Relaxed structures: CaTeF6

In CaTeF6, every Te atom was replaced by S, Se or W. Each began in the structure of CaTeF6, and the atoms and the lattice relaxed within its symmetry.

CaSF6 (C2/m), unstable to distortion according to a learned potential, relaxed in PBEsol (VASP) (doubtful: two programs disagree under PBEsol):
{"group": "C2/m", "cell": {"a": 9.512, "b": 5.783, "c": 5.525, "beta": 124.77}, "sites": [["Ca", "2a", 0, 0, 0], ["F", "4i", 0.2232, 0.5, 0.606], ["F", "8j", 0.0572, 0.2745, 0.7786], ["S", "2d", 0, 0.5, 0.5]]}

CaSeF6 (C2/m), relaxed in PBEsol (VASP) (doubtful: two programs disagree under PBEsol):
{"group": "C2/m", "cell": {"a": 9.92, "b": 5.908, "c": 5.736, "beta": 125.18}, "sites": [["Ca", "2a", 0, 0, 0], ["F", "4i", 0.2302, 0.5, 0.6357], ["F", "8j", 0.0472, 0.2681, 0.777], ["Se", "2d", 0, 0.5, 0.5]]}

CaWF6 (Fm-3m), relaxed in LDA (SIESTA):
{"group": "Fm-3m", "cell": {"a": 8.27}, "sites": [["Ca", "4a", 0, 0, 0], ["F", "24e", 0, 0, 0.2648], ["W", "4b", 0, 0, 0.5]]}
